Computed properties of TiSn2TaSe6S2 (Pm)

TiSn2TaSe6S2 was derived from TiSn2TaS8 (P2/m; itself made from SnS2 by substitution) by replacing 75% of the S by Se in an ordered pattern.

Method
Structure relaxed by r2SCAN+D3(BJ) in the program VASP. Also run on that structure: SOGGA (VASP). Relaxed separately: rev-vdW-DF2 (VASP).

Computing times, on virtual CPUs of a shared Intel Xeon server
Method | k-points | One run
r2SCAN+D3(BJ) (VASP) | 5×8×2 | 6.1 min on 2 CPUs
rev-vdW-DF2 (VASP) | 5×8×2 | 2.1 min on 12 CPUs
SOGGA (VASP) | 5×8×2 | 6.3 min on 1 CPU
One run is the wall time to compute the 12-atom cell from scratch, at fixed geometry with those k-points, plus any analysis of its bands, orbitals and charges, which differs between methods.

The formation energy's elemental references include the S8 molecule. SOGGA is a GGA for solids, which keeps the gradient expansion to second order. The density of states is a broadened average over interpolated bands, and can be 20% or more from the value at the Fermi level itself.

Properties
Method | Formation energy (eV/atom) | Volume per atom (Å³) | Density of states within 0.4 eV of E_F (states/eV per atom)
r2SCAN+D3(BJ) | −0.788 | 24.18 | 0.22
rev-vdW-DF2 | −0.686 | 24.21 | 0.29
SOGGA | n/a | n/a | 0.29

It has no band gap in r2SCAN+D3(BJ), and the states at the Fermi level are mainly Ta d, Se p and Ti d.

Stability
Its r2SCAN+D3(BJ) energy of mixing from TiSn2TaS8 and TiSn2TaSe8 in the P2/m structure is −6 meV/atom.

Structure
Monoclinic, Pm (No. 6), with a = 6.043 Å, b = 3.635 Å, c = 13.208 Å, β = 90.1°
Se 1a (0.774, 0, 0.4285), 1b (0.268, 1/2, 0.3383), 1b (0.759, 1/2, 0.6519), 1a (0.735, 0, 0.9262), 1b (0.248, 1/2, 0.8393), 1b (0.731, 1/2, 0.1531)
S 1a (0.249, 0, 0.5818), 1a (0.218, 0, 0.0732)
Ti 1b (0.003, 1/2, 0.0033)
Sn 1a (0.985, 0, 0.2439), 1a (0.975, 0, 0.7617)
Ta 1b (0.055, 1/2, 0.4988)